Orthorhombic Sr3SnH2 from first principles

Sr3SnH2 was built from Ca3PbH2 (Cmcm) by replacing Ca by Sr, then replacing Pb by Sn.

Method
Structure relaxed by HSE06 in our DFT code. Relaxed separately: r2SCAN (our DFT code) and the machine-learned potential PET-OMat-S.

Computing times, on virtual CPUs of a shared AMD EPYC server
Method | k-points | One run
HSE06 (our DFT code) | 4×4×5 | 51 s on 4 CPUs
HSE06 (VASP) | 2×2×3 | not given
r2SCAN (our DFT code) | 4×4×5 | 52 s on 1 CPU
r2SCAN+rVV10 (our DFT code) | 4×4×5 | 37 s on 1 CPU
ωB97X (VASP) | 2×2×3 | not given
PET-OMat-S | n/a | under 1 s on 1 CPU
One run is the wall time to compute the 12-atom cell from scratch, at fixed geometry with those k-points, plus any analysis of its bands, orbitals and charges, which differs between methods. Semilocal runs correct the energies, forces and stresses of HSE06 (VASP) for a coarse k-mesh, and a single run's time leaves them out.

Structure
data_Sr3SnH2
_symmetry_space_group_name_H-M 'Cmcm'
_symmetry_Int_Tables_number 63
_cell_length_a 9.548
_cell_length_b 12.34
_cell_length_c 5.529
_cell_angle_alpha 90
_cell_angle_beta 90
_cell_angle_gamma 90
loop_
_atom_site_label
_atom_site_fract_x
_atom_site_fract_y
_atom_site_fract_z
H1 0.1529 0 0
Sr1 0 0.1098 0.75
Sr2 0.2981 0.1144 0.25
Sn1 0 0.3024 0.25

Properties
Band gap (eV): HSE06 gives 0.57, r2SCAN gives 0.44
Formation energy (eV/atom): HSE06 gives −0.645, r2SCAN gives −0.710, PET-OMat-S gives −0.586
Volume per atom (Å³): HSE06 gives 27.15, r2SCAN gives 27.10, PET-OMat-S gives 27.24
Bulk modulus (GPa): PET-OMat-S gives 29
Harmonic-mean electron mass (m_e): r2SCAN gives 0.242
Harmonic-mean hole mass (m_e): r2SCAN gives 0.57

In HSE06 the gap is direct; the valence edge is mainly Sn p; the conduction edge is mainly Sr d. ωB97X typically makes a semiconductor's gap 4.2 eV too wide. The hybrid ωB97X in the program VASP disagrees on the band gap, giving 4.07 eV. PBEsol in our DFT code disagrees on the band gap, giving 0.09 eV.

Stability
At 0 K, PBEsol in our DFT code finds no imaginary vibration at the zone centre.